Relaxed structures: BaPdI4O12

The amount of F in BaPdI4O12 was varied, by putting it in place of one O atom (site 4 of 12) in cells of 36 and 18 atoms. In each cell the atoms and the lattice relaxed.

F substituting for O (site 4 of 12) in BaPdI4O12 (P1), 4.17% F, spin-polarized, relaxed in HSE06:
36
Lattice="3.153 6.9376 0.0567 3.3352 -4.2016 -7.6525 -5.4513 2.5952 -7.8574" pbc="T T T"
O -0.934 -1.058 -12.8
I 0.752 -0.312 -12.789
O -1.255 1.774 -11.839
Pd 2.059 4.155 -11.712
O -1.515 6.053 -11.241
O 1.252 -0.567 -11.087
O 1.853 2.44 -10.692
I -2.244 1.446 -10.372
I 3.315 1.518 -10.073
O 1.829 5.117 -9.985
O 4.318 2.897 -9.51
O -1.704 2.816 -9.338
I -2.729 5.396 -9.052
I 0.072 -1.472 -8.912
O -0.439 0.199 -8.512
O 2.487 1.087 -8.522
F -0.462 7.732 -8.404
Ba 0.449 2.664 -7.628
O -3.575 4.754 -7.574
O 2.47 4.631 -7.438
O 2.348 -1.747 -7.242
O -0.546 5.168 -7.039
I 3.262 -0.383 -6.503
I 0.281 6.621 -6.382
O 4.386 2.533 -5.948
O -1.699 2.555 -5.938
O 1.745 0.423 -5.831
O -1.269 7.455 -5.836
O 1.792 3.044 -5.074
I 3.471 3.8 -5.079
O 0.844 5.994 -4.793
Pd 1.708 1.304 -4.05
O 1.597 -0.447 -3.087
O 1.397 2.201 -2.306
O 2.112 4.482 -1.043
Ba 3.157 6.858 -0.103

F substituting for O (site 4 of 12) in BaPdI4O12 (P1), 4.17% F, spin-polarized, relaxed in PBEsol:
36
Lattice="3.0249 6.699 0.1332 3.1111 -4.1048 -7.42 -5.4209 2.5028 -7.7453" pbc="T T T"
I 0.477 -0.279 -12.469
O -1.293 -0.927 -12.329
O -1.117 1.844 -11.53
Pd 1.696 3.967 -11.324
O -1.653 5.673 -10.934
O 1.085 -0.698 -10.787
O 1.567 2.192 -10.45
I -2.254 1.301 -10.216
I 3.136 1.353 -9.851
O 1.509 4.735 -9.514
O 3.988 2.807 -9.136
O -1.968 2.665 -9.024
I -2.726 5.229 -8.897
I 0.018 -1.463 -8.694
O -0.599 0.239 -8.427
O 2.228 0.793 -8.334
F -0.693 7.113 -8.302
Ba -5.288 2.461 -7.951
Ba 0.357 2.569 -7.472
O -3.62 4.741 -7.308
O 2.096 -1.775 -6.972
O 2.275 4.545 -7.012
O -0.637 4.881 -6.6
I 3.042 -0.345 -6.299
I 0.219 6.45 -6.219
O -1.927 2.413 -5.961
O 1.437 0.516 -5.756
O 4.052 2.342 -5.826
O -1.38 7.317 -5.732
I 3.273 3.692 -4.894
O 1.506 3.062 -4.79
O 0.914 6.056 -4.567
Pd 1.501 1.241 -3.935
O 1.506 -0.595 -3.161
O 1.272 1.981 -2.113
O 2.022 4.425 -1.134

F substituting for O (site 4 of 12) in BaPdI4O12 (P1), 4.17% F, spin-polarized, relaxed in r2SCAN:
36
Lattice="3.0277 6.8045 0.0804 3.222 -4.1566 -7.5847 -5.3886 2.5884 -7.8525" pbc="T T T"
I 0.631 -0.266 -12.699
O -1.112 -0.933 -12.614
O -1.147 1.911 -11.723
Pd 1.831 4.065 -11.608
O -1.508 5.864 -11.186
O 1.21 -0.637 -11.025
O 1.678 2.287 -10.684
I -2.242 1.385 -10.385
I 3.195 1.415 -10.06
O 1.61 4.889 -9.803
O 4.11 2.836 -9.408
O -1.893 2.714 -9.198
I -2.698 5.353 -9.025
I 0.054 -1.459 -8.855
O -0.512 0.23 -8.547
O 2.327 0.917 -8.528
F -0.646 7.341 -8.462
Ba 0.398 2.627 -7.607
O -3.545 4.798 -7.487
O 2.351 4.596 -7.277
O 2.235 -1.744 -7.133
O -0.585 5.03 -6.832
I 3.138 -0.324 -6.442
I 0.242 6.567 -6.355
O 4.164 2.43 -5.956
O -1.84 2.509 -6.005
O 1.566 0.512 -5.856
O -1.34 7.423 -5.856
I 3.368 3.743 -5.007
O 1.626 3.091 -4.931
O 0.887 6.104 -4.726
Pd 1.574 1.277 -4.019
O 1.511 -0.552 -3.179
O 1.317 2.058 -2.2
O 2.027 4.444 -1.127
Ba 0.112 -0.047 -0.208

F substituting for O (site 4 of 12) in BaPdI4O12 (P1), 8.33% F, spin-polarized, relaxed in HSE06:
18
Lattice="5.9428 0.002 -0.138 -2.8815 6.8297 0.0565 -0.8346 -2.633 8.0832" pbc="T T T"
Ba 5.84 -0.06 0.091
O 1.88 1.888 0.065
O -1.104 2.488 0.729
I -0.274 3.942 1.391
O 3.74 -0.144 1.854
O -1.821 4.702 2.058
I 2.897 1.202 2.686
O 1.209 0.476 2.774
O 0.384 3.284 2.92
Pd -1.867 5.576 3.84
O 3.447 0.966 4.368
O -2.121 3.818 4.754
O 0.631 -0.31 5.499
I -0.655 2.955 5.453
O 0.099 4.34 6.33
I 1.839 0.124 6.793
O 1.151 1.759 7.095
F -2.003 2.489 7.584

F substituting for O (site 4 of 12) in BaPdI4O12 (P1), 8.33% F, spin-polarized, relaxed in PBEsol:
18
Lattice="5.7389 0.0009 -0.1365 -2.7844 6.6866 0.0223 -0.807 -2.6172 7.9787" pbc="T T T"
Ba 5.676 -0.06 0.075
O 1.822 1.915 0.165
O -1.074 2.373 0.757
I -0.18 3.875 1.316
O 3.554 -0.2 1.761
O -1.777 4.648 1.963
I 2.805 1.21 2.645
O 1.061 0.533 2.816
O 0.515 3.285 2.893
Pd -1.852 5.446 3.758
O 3.417 0.886 4.331
O -2.109 3.662 4.544
I -0.597 2.83 5.306
O 0.517 -0.401 5.48
O 0.039 4.282 6.254
I 1.83 0.077 6.703
O 1.093 1.741 6.948
F -1.948 2.23 7.41

F substituting for O (site 4 of 12) in BaPdI4O12 (P1), 8.33% F, spin-polarized, relaxed in r2SCAN:
18
Lattice="5.778 0.0011 -0.0968 -2.8031 6.7824 0.0173 -0.7552 -2.6371 8.0746" pbc="T T T"
Ba 5.712 -0.055 0.109
O 1.858 1.927 0.13
O -1.039 2.442 0.768
I -0.189 3.932 1.356
O 3.591 -0.15 1.84
O -1.767 4.699 2.006
I 2.807 1.221 2.721
O 1.087 0.522 2.843
O 0.501 3.337 2.917
Pd -1.837 5.523 3.815
O 3.382 0.899 4.4
O -2.063 3.729 4.665
I -0.56 2.894 5.383
O 0.589 -0.39 5.563
O 0.115 4.308 6.317
I 1.878 0.101 6.785
O 1.174 1.754 7.047
F -1.885 2.336 7.517
